Crystal record: SrPbRu2O6 (P4/mmm)

The starting structure is that of SrTiO3 (Pm-3m), with half of the Sr replaced by Pb and Ti replaced by Ru in one ordered arrangement.

PBE: plane-wave DFT (VASP), gave the structure
SevenNet-0: machine-learned potential, relaxed for itself
LAK: meta-GGA DFT (VASP), relaxed for itself

Computing times, on virtual CPUs of a shared server
Method | k-points | One run
PBE (VASP) | 8×8×4 | 3.2 min on 4 CPUs
LAK (VASP) | 8×8×4 | 3 min on 12 CPUs
SevenNet-0 | n/a | under 1 s on 1 CPU
One run is the wall time to compute the 10-atom cell from scratch, at fixed geometry with those k-points, plus any analysis of its bands, orbitals and charges, which differs between methods.

A machine-learned potential finds that this structure, once disturbed, distorts and gains at least 40 meV per atom. The density of states is a broadened average over interpolated bands, and can be 20% or more from the value at the Fermi level itself. PBE often misses the gap of magnetic compounds like this one. The spins were started parallel, and another order may lie lower.

The crystal is tetragonal (P4/mmm). Its primitive cell in extended XYZ format, in Å:
10
Lattice="3.9775 0 0 0 3.9775 0 0 0 7.9667" pbc="T T T"
O 0 1.989 2.021
O 1.989 0 2.021
O 1.989 1.989 0
O 0 1.989 5.945
O 1.989 0 5.945
O 1.989 1.989 3.983
Sr 0 0 3.983
Ru 1.989 1.989 2
Ru 1.989 1.989 5.966
Pb 0 0 0

Property | PBE | SevenNet-0 | LAK
Formation energy (eV/atom) | −1.359 | −1.354 | n/a
Spin moment per atom (μB) | 0.37 | n/a | 0.42
Volume per atom (Å³) | 12.60 | 12.71 | 12.83
Bulk modulus (GPa) | n/a | 156 | n/a
Density of states at E_F (states/eV per atom) | 0.46 | n/a | 0.26

It has no band gap in PBE, and the states at the Fermi level are mainly Ru d and O p. With 11×11×5 k-points in place of 8×8×4, PBE gives a density of states at E_F of 0.50 states/eV per atom. Local-orbital LDA in the program SIESTA disagrees on the density of states at E_F, giving 0.88 states/eV per atom.

At 0 K, SevenNet-0 finds it unstable, with imaginary vibration at the zone centre (down to 120i cm⁻¹).